Relaxed structures: In3GaNAs3

Hydrostatic pressure was applied to In3GaNAs3. The atoms and the lattice relaxed at each pressure.

In3GaNAs3 (R3m), at 2 GPa, relaxed in r2SCAN (VASP):
{"group": "R3m", "cell": {"a": 4.031, "c": 39.997}, "sites": [["As", "3a", 0, 0, 0.5093], ["As", "3a", 0, 0, 0.7522], ["As", "3a", 0, 0, 0.9946], ["Ga", "3a", 0, 0, 0.5698], ["In", "3a", 0, 0, 0.059], ["In", "3a", 0, 0, 0.3008], ["In", "3a", 0, 0, 0.817], ["N", "3a", 0, 0, 0.2472]]}

In3GaNAs3 (R3m), at 2 GPa, relaxed in PBEsol (VASP):
{"group": "R3m", "cell": {"a": 4.004, "c": 40.041}, "sites": [["As", "3a", 0, 0, 0.5096], ["As", "3a", 0, 0, 0.7523], ["As", "3a", 0, 0, 0.9947], ["Ga", "3a", 0, 0, 0.5703], ["In", "3a", 0, 0, 0.0588], ["In", "3a", 0, 0, 0.3004], ["In", "3a", 0, 0, 0.8169], ["N", "3a", 0, 0, 0.2471]]}

In3GaNAs3 (R3m), at 4 GPa, relaxed in r2SCAN (VASP):
{"group": "R3m", "cell": {"a": 3.988, "c": 39.788}, "sites": [["As", "3a", 0, 0, 0.0053], ["As", "3a", 0, 0, 0.2476], ["As", "3a", 0, 0, 0.4904], ["Ga", "3a", 0, 0, 0.43], ["In", "3a", 0, 0, 0.1831], ["In", "3a", 0, 0, 0.6994], ["In", "3a", 0, 0, 0.9412], ["N", "3a", 0, 0, 0.7531]]}

In3GaNAs3 (R3m), at 4 GPa, relaxed in PBEsol (VASP):
{"group": "R3m", "cell": {"a": 3.96, "c": 39.838}, "sites": [["As", "3a", 0, 0, 0.0052], ["As", "3a", 0, 0, 0.2475], ["As", "3a", 0, 0, 0.49], ["Ga", "3a", 0, 0, 0.4296], ["In", "3a", 0, 0, 0.1832], ["In", "3a", 0, 0, 0.6998], ["In", "3a", 0, 0, 0.9414], ["N", "3a", 0, 0, 0.7532]]}

In3GaNAs3 (R3m), at 8 GPa, relaxed in r2SCAN (VASP):
{"group": "R3m", "cell": {"a": 3.913, "c": 39.47}, "sites": [["As", "3a", 0, 0, 0.5102], ["As", "3a", 0, 0, 0.7527], ["As", "3a", 0, 0, 0.9949], ["Ga", "3a", 0, 0, 0.5702], ["In", "3a", 0, 0, 0.0585], ["In", "3a", 0, 0, 0.3002], ["In", "3a", 0, 0, 0.8168], ["N", "3a", 0, 0, 0.2465]]}

In3GaNAs3 (R3m), at 8 GPa, relaxed in PBEsol (VASP):
{"group": "R3m", "cell": {"a": 3.882, "c": 39.539}, "sites": [["As", "3a", 0, 0, 0.5106], ["As", "3a", 0, 0, 0.7529], ["As", "3a", 0, 0, 0.9949], ["Ga", "3a", 0, 0, 0.5707], ["In", "3a", 0, 0, 0.0582], ["In", "3a", 0, 0, 0.2997], ["In", "3a", 0, 0, 0.8166], ["N", "3a", 0, 0, 0.2463]]}
